Relaxed structures from a DFT study of Y on Si's site in SiO2 (P3221)

They can include metastable forms and reference structures, such as a clean host or a free molecule. Learned potentials proposed many of the starting structures, and made any amorphous part.

A periodic cell (48 O, 23 Si and 1 Y atoms, charge +1), relaxed in HSE06:
72
Lattice="-4.9196 -8.521 0 -9.8392 0 0 0 0 -10.8317" pbc="T T T"
Si -10.812 -2.033 -10.553
O -7.243 -6.142 -10.196
O -12.012 -5.718 -10.241
O -4.761 -1.75 -10.052
O -7.199 -2.614 -9.945
O -9.72 -6.918 -9.786
O -2.237 -2.44 -9.667
O -4.651 -6.487 -9.633
O -9.6 -1.552 -9.474
Si -11.163 -6.578 -9.137
Si -6.155 -6.168 -9.068
Si -3.64 -2.089 -8.963
Si -8.394 -2.551 -8.926
O -12.039 -7.826 -8.729
O -9.027 -3.958 -8.548
O -6.082 -4.845 -8.174
O -6.36 -7.452 -8.065
O -3.416 -0.746 -8.098
O -3.993 -3.32 -7.984
Y -13.849 -8.141 -7.794
O -10.903 -5.624 -7.846
O -7.993 -1.75 -7.474
Si -9.892 -4.527 -7.285
Si -7.357 -8.425 -7.172
Si -4.912 -4.346 -7.154
O -6.61 -1.609 -7.074
O -4.094 -5.654 -6.638
O -10.655 -3.314 -6.569
O -1.259 -0.795 -6.497
O -8.829 -5.118 -6.247
O -8.263 -7.661 -6.115
O -5.613 -3.675 -5.88
O -13.27 -7.966 -5.817
Si -1.265 -2.152 -5.569
Si -6.269 -2.245 -5.523
Si -13.367 -6.477 -5.296
Si -8.434 -6.303 -5.25
O -2.759 -2.435 -5.061
O -11.959 -5.833 -4.827
O -7.613 -2.367 -4.702
O -7.009 -5.961 -4.621
O -5.132 -1.484 -4.644
O -10.139 -1.886 -4.325
O -9.522 -6.492 -4.093
O -4.522 -6.372 -4.037
Si -3.832 -2.147 -3.888
Si -11.01 -6.167 -3.567
Si -8.725 -2.085 -3.579
Si -6.005 -6.352 -3.433
O -4.216 -3.539 -3.162
O -6.413 -7.762 -2.788
O -11.489 -7.478 -2.774
O -3.174 -1.214 -2.759
O -8.815 -3.407 -2.672
O -11.008 -4.868 -2.592
O -8.4 -0.828 -2.634
O -6.069 -5.223 -2.294
Si -5.053 -4.055 -1.883
Si -12.47 -8.279 -1.791
Si -2.352 -0.194 -1.83
Si -9.795 -4.245 -1.718
O -5.892 -2.8 -1.345
O -13.477 -7.228 -1.078
O -8.982 -5.456 -1.085
O -8.355 -7.951 -0.927
O -1.316 -0.88 -0.779
O -4.134 -4.634 -0.681
O -6.687 -0.474 -0.623
O -10.286 -3.315 -0.504
Si -8.619 -6.623 -0.075
Si -6.116 -1.866 -0.066
Si -3.62 -6.01 -0.026

A periodic cell (48 O, 23 Si and 1 Y atoms, charge +1), relaxed in r2SCAN:
72
Lattice="-4.9196 -8.521 0 -9.8392 0 0 0 0 -10.8317" pbc="T T T"
Si -10.813 -2.029 -10.548
O -7.237 -6.134 -10.212
O -11.999 -5.721 -10.245
O -4.755 -1.747 -10.06
O -7.186 -2.614 -9.942
O -9.705 -6.922 -9.77
O -2.233 -2.442 -9.654
O -4.644 -6.475 -9.626
O -9.592 -1.549 -9.48
Si -11.156 -6.587 -9.134
Si -6.158 -6.163 -9.076
Si -3.643 -2.097 -8.96
Si -8.388 -2.554 -8.928
O -12.035 -7.841 -8.731
O -9.032 -3.965 -8.563
O -6.093 -4.85 -8.163
O -6.381 -7.456 -8.086
O -3.429 -0.759 -8.084
O -4 -3.335 -7.99
Y -13.875 -8.175 -7.804
O -10.909 -5.631 -7.838
O -8 -1.77 -7.461
Si -9.895 -4.526 -7.291
Si -7.367 -8.422 -7.176
Si -4.913 -4.359 -7.147
O -6.601 -1.595 -7.07
O -4.092 -5.67 -6.633
O -10.662 -3.31 -6.582
O -1.263 -0.788 -6.498
O -8.83 -5.103 -6.243
O -8.269 -7.649 -6.119
O -5.611 -3.678 -5.877
O -13.252 -7.98 -5.809
Si -1.262 -2.148 -5.574
Si -6.267 -2.244 -5.522
Si -13.353 -6.484 -5.291
Si -8.426 -6.291 -5.248
O -2.753 -2.439 -5.059
O -11.945 -5.827 -4.834
O -7.603 -2.366 -4.687
O -5.125 -1.476 -4.654
O -6.988 -5.959 -4.637
O -10.134 -1.883 -4.33
O -9.507 -6.486 -4.082
O -4.507 -6.381 -4.026
Si -3.832 -2.151 -3.89
Si -11.003 -6.165 -3.565
Si -8.724 -2.086 -3.573
Si -5.997 -6.356 -3.437
O -4.225 -3.547 -3.171
O -6.416 -7.77 -2.802
O -11.49 -7.476 -2.774
O -8.817 -3.415 -2.675
O -3.184 -1.223 -2.748
O -11.016 -4.864 -2.587
O -8.407 -0.828 -2.626
O -6.077 -5.227 -2.294
Si -5.065 -4.05 -1.885
Si -12.478 -8.27 -1.79
Si -2.353 -0.195 -1.832
Si -9.798 -4.245 -1.715
O -5.902 -2.786 -1.358
O -13.487 -7.213 -1.084
O -8.99 -5.456 -1.079
O -8.36 -7.951 -0.931
O -1.316 -0.872 -0.772
O -4.143 -4.619 -0.673
O -6.691 -0.457 -0.616
O -10.291 -3.307 -0.507
Si -8.618 -6.623 -0.074
Si -6.115 -1.855 -0.071
Si -3.618 -5.998 -0.026

A periodic cell (48 O and 24 Si atoms), relaxed in HSE06:
72
Lattice="-4.9196 -8.521 0 -9.8392 0 0 0 0 -10.8317" pbc="T T T"
Si -8.524 -6.279 -10.819
Si -6.045 -2.014 -10.821
O -11.981 -6.021 -10.194
O -7.067 -6.044 -10.183
O -9.496 -1.809 -10.214
O -4.578 -1.805 -10.196
O -9.529 -6.755 -9.654
O -4.599 -6.763 -9.672
O -2.113 -2.511 -9.655
O -7.037 -2.49 -9.642
Si -10.986 -6.5 -9.019
Si -6.05 -6.519 -9.023
Si -8.504 -2.26 -9.023
Si -3.572 -2.268 -9.023
O -11.507 -7.868 -8.355
O -9.007 -3.635 -8.354
O -6.544 -7.889 -8.347
O -4.066 -3.641 -8.347
O -10.919 -5.363 -7.878
O -5.975 -5.377 -7.886
O -8.469 -1.11 -7.895
O -3.516 -1.121 -7.891
Si -12.456 -8.505 -7.221
Si -7.508 -8.512 -7.214
Si -5.035 -4.253 -7.216
Si -9.969 -4.247 -7.213
O -13.399 -7.375 -6.571
O -8.458 -7.37 -6.59
O -10.894 -3.092 -6.578
O -5.96 -3.098 -6.584
O -6.623 -0.622 -6.059
O -9.062 -4.887 -6.044
O -4.146 -4.885 -6.027
O -1.684 -0.618 -6.04
Si -8.535 -6.271 -5.411
Si -3.622 -6.27 -5.397
Si -6.084 -1.996 -5.415
Si -1.164 -1.997 -5.402
O -12.005 -6.036 -4.757
O -7.083 -6.04 -4.762
O -9.565 -1.744 -4.724
O -4.651 -1.71 -4.725
O -9.544 -6.783 -4.264
O -7.103 -2.532 -4.286
O -2.193 -2.526 -4.278
O -4.624 -6.775 -4.24
Si -10.993 -6.541 -3.606
Si -6.076 -6.528 -3.599
Si -8.536 -2.275 -3.6
Si -3.628 -2.257 -3.603
O -11.507 -7.925 -2.966
O -9.059 -3.659 -2.968
O -4.156 -3.638 -2.97
O -6.59 -7.902 -2.942
O -10.912 -5.43 -2.44
O -6.011 -5.404 -2.445
O -8.42 -1.182 -2.421
O -3.52 -1.159 -2.425
Si -9.98 -4.283 -1.799
Si -5.071 -4.269 -1.803
Si -7.501 -0.023 -1.79
Si -2.59 -0.017 -1.781
O -13.364 -7.404 -1.151
O -10.919 -3.144 -1.163
O -8.462 -7.414 -1.129
O -6.007 -3.137 -1.146
O -4.123 -4.897 -0.659
O -9.034 -4.896 -0.643
O -6.555 -0.627 -0.63
O -1.641 -0.636 -0.63
Si -13.436 -6.271 -0.004
Si -10.962 -2.024 -0.002

A periodic cell (48 O, 23 Si and 1 Y atoms, charge +2, net moment 1 μB), relaxed in DD-RSH-CAM:
72
Lattice="-4.9196 -8.521 0 -9.8392 0 0 0 0 -10.8317" pbc="T T T"
Si -1.154 -1.984 -10.742
O -12.029 -5.897 -10.194
O -7.152 -6.113 -10.08
O -7.46 -2.813 -10.117
O -2.437 -2.468 -9.947
O -5.017 -1.903 -9.856
O -9.619 -6.824 -9.734
O -9.791 -1.667 -9.663
O -4.605 -6.602 -9.592
Si -11.031 -6.493 -9.121
Si -6.063 -6.205 -8.973
Si -8.598 -2.657 -9.031
Si -3.691 -2.169 -9.024
O -11.923 -7.867 -8.776
O -9.269 -4.023 -8.569
O -3.347 -0.849 -8.17
O -6.316 -7.546 -8.07
O -5.952 -4.946 -8.026
O -3.852 -3.414 -8.038
Y -9.102 -0.021 -7.947
O -10.963 -5.694 -7.758
O -8.173 -1.81 -7.775
Si -9.957 -4.559 -7.219
Si -2.416 -0.003 -7.231
Si -4.905 -4.142 -7.093
O -1.226 -0.891 -6.566
O -10.74 -3.432 -6.419
O -4.089 -5.367 -6.332
O -8.876 -5.224 -6.275
O -5.709 -2.962 -6.33
O -8.204 -7.731 -6.199
O -12.908 -8.024 -6.022
O -6.668 -0.089 -5.994
Si -1.278 -2.174 -5.528
Si -6.312 -1.738 -5.436
Si -13.257 -6.441 -5.317
Si -8.396 -6.397 -5.322
O -2.754 -2.274 -4.956
O -7.627 -2.248 -4.753
O -11.893 -5.98 -4.704
O -6.966 -6.016 -4.745
O -5.129 -1.441 -4.405
O -4.535 -6.812 -4.266
O -10.118 -1.883 -4.343
O -9.447 -6.681 -4.165
Si -3.809 -2.087 -3.756
Si -5.96 -6.481 -3.599
Si -8.716 -2.102 -3.608
Si -10.87 -6.366 -3.52
O -4.094 -3.525 -3.104
O -6.492 -7.796 -2.905
O -8.773 -3.449 -2.767
O -11.424 -7.611 -2.708
O -10.779 -5.095 -2.57
O -3.271 -1.157 -2.588
O -8.387 -0.88 -2.648
O -5.843 -5.324 -2.526
Si -4.949 -4.167 -1.914
Si -12.417 -8.426 -1.768
Si -9.754 -4.189 -1.757
Si -2.442 -0.042 -1.825
O -5.825 -3.031 -1.254
O -8.357 -7.587 -1.051
O -13.39 -7.402 -1.001
O -10.543 -3.119 -0.897
O -8.933 -5.086 -0.749
O -4.091 -4.841 -0.733
O -1.468 -0.654 -0.711
O -6.692 -0.697 -0.64
Si -8.528 -6.41 -0.009
Si -3.62 -6.164 -0.02
Si -6.236 -2.103 -0.038

A periodic cell (48 O, 23 Si and 1 Y atoms, charge +1), relaxed in DD-RSH-CAM:
72
Lattice="-4.9196 -8.521 0 -9.8392 0 0 0 0 -10.8317" pbc="T T T"
Si -10.851 -2.084 -10.599
O -12.05 -5.751 -10.271
O -7.256 -6.158 -10.066
O -4.816 -1.706 -9.975
O -7.235 -2.578 -9.891
O -9.739 -6.862 -9.845
O -4.653 -6.539 -9.67
O -2.3 -2.446 -9.749
O -9.653 -1.619 -9.511
Si -11.16 -6.549 -9.181
Si -6.095 -6.18 -9.036
Si -3.63 -2.025 -8.973
Si -8.44 -2.55 -8.908
O -12.002 -7.797 -8.753
O -9.035 -3.932 -8.475
O -5.935 -4.837 -8.23
O -3.279 -0.672 -8.202
O -6.264 -7.417 -7.983
O -10.918 -5.583 -7.918
O -3.996 -3.17 -7.921
Y -13.8 -8.157 -7.829
O -8.037 -1.748 -7.47
Si -9.915 -4.554 -7.271
Si -7.273 -8.437 -7.185
Si -4.871 -4.267 -7.166
O -6.701 -1.574 -7.039
O -4.012 -5.499 -6.605
O -10.665 -3.394 -6.481
O -1.248 -0.881 -6.533
O -8.887 -5.245 -6.288
O -8.171 -7.716 -6.121
O -5.696 -3.661 -5.953
O -13.315 -7.848 -5.883
Si -11.09 -2.181 -5.553
Si -6.299 -2.249 -5.536
Si -13.405 -6.401 -5.304
Si -8.481 -6.391 -5.273
O -2.715 -2.401 -4.982
O -12.031 -5.841 -4.713
O -7.584 -2.367 -4.654
O -5.119 -1.526 -4.715
O -7.143 -5.983 -4.553
O -10.092 -1.897 -4.361
O -9.616 -6.633 -4.2
O -4.636 -6.344 -4.131
Si -3.834 -2.087 -3.883
Si -11.015 -6.231 -3.552
Si -8.718 -2.086 -3.575
Si -6.06 -6.326 -3.449
O -4.218 -3.427 -3.097
O -3.239 -1.073 -2.803
O -6.397 -7.71 -2.736
O -11.495 -7.495 -2.722
O -8.391 -0.826 -2.666
O -10.874 -4.957 -2.589
O -8.835 -3.362 -2.639
O -6.061 -5.157 -2.376
Si -5.042 -4.054 -1.878
Si -12.466 -8.326 -1.787
Si -2.35 -0.165 -1.834
Si -9.742 -4.265 -1.702
O -5.858 -2.881 -1.205
O -13.46 -7.308 -1.053
O -8.871 -5.405 -1.04
O -8.261 -7.899 -0.873
O -1.353 -0.975 -0.856
O -4.135 -4.744 -0.753
O -6.701 -0.556 -0.655
O -10.318 -3.367 -0.514
Si -3.631 -6.074 -0.054
Si -8.572 -6.586 -0.042
Si -6.134 -1.89 -0.009

A periodic cell (48 O, 23 Si and 1 Y atoms, charge +1), relaxed in r2SCAN:
72
Lattice="-4.9196 -8.521 0 -9.8392 0 0 0 0 -10.8317" pbc="T T T"
Si -10.813 -2.027 -10.546
O -11.976 -5.734 -10.258
O -7.212 -6.154 -10.209
O -4.754 -1.738 -10.086
O -7.175 -2.629 -9.91
O -9.691 -6.934 -9.77
O -4.622 -6.45 -9.625
O -2.235 -2.425 -9.645
O -9.583 -1.574 -9.474
Si -11.152 -6.616 -9.142
Si -6.133 -6.15 -9.071
Si -3.652 -2.057 -8.969
Si -8.389 -2.591 -8.91
O -12.04 -7.87 -8.761
O -9.041 -4.006 -8.568
O -6.088 -4.833 -8.161
O -6.342 -7.443 -8.073
O -3.436 -0.696 -8.125
O -4.026 -3.264 -7.965
Y -13.854 -8.203 -7.808
O -10.913 -5.674 -7.832
O -8.023 -1.841 -7.416
Si -9.91 -4.557 -7.291
Si -7.358 -8.405 -7.19
Si -4.918 -4.322 -7.141
O -6.617 -1.531 -7.039
O -4.076 -5.619 -6.633
O -10.686 -3.329 -6.614
O -1.274 -0.813 -6.536
O -8.863 -5.106 -6.209
O -8.242 -7.643 -6.112
O -5.637 -3.659 -5.87
O -13.283 -7.968 -5.828
Si -1.27 -2.166 -5.603
Si -6.256 -2.211 -5.509
Si -13.349 -6.469 -5.311
Si -8.421 -6.294 -5.23
O -2.749 -2.462 -5.061
O -11.921 -5.857 -4.843
O -5.093 -1.443 -4.671
O -6.982 -5.942 -4.633
O -7.569 -2.317 -4.637
O -10.126 -1.888 -4.377
O -9.488 -6.519 -4.053
O -4.492 -6.36 -4.036
Si -3.818 -2.141 -3.893
Si -11 -6.215 -3.561
Si -8.743 -2.087 -3.572
Si -5.98 -6.347 -3.441
O -4.25 -3.523 -3.173
O -6.404 -7.765 -2.816
O -11.504 -7.543 -2.803
O -8.862 -3.436 -2.707
O -3.143 -1.235 -2.749
O -11.03 -4.934 -2.557
O -8.481 -0.837 -2.594
O -6.058 -5.236 -2.28
Si -5.066 -4.04 -1.877
Si -12.511 -8.282 -1.791
Si -2.333 -0.186 -1.835
Si -9.817 -4.262 -1.714
O -5.934 -2.798 -1.35
O -13.487 -7.181 -1.107
O -8.354 -7.934 -0.957
O -8.973 -5.432 -1.049
O -1.306 -0.851 -0.756
O -4.121 -4.59 -0.671
O -6.741 -0.474 -0.607
O -10.318 -3.302 -0.525
Si -8.602 -6.621 -0.069
Si -6.135 -1.86 -0.064
Si -3.603 -5.979 -0.033
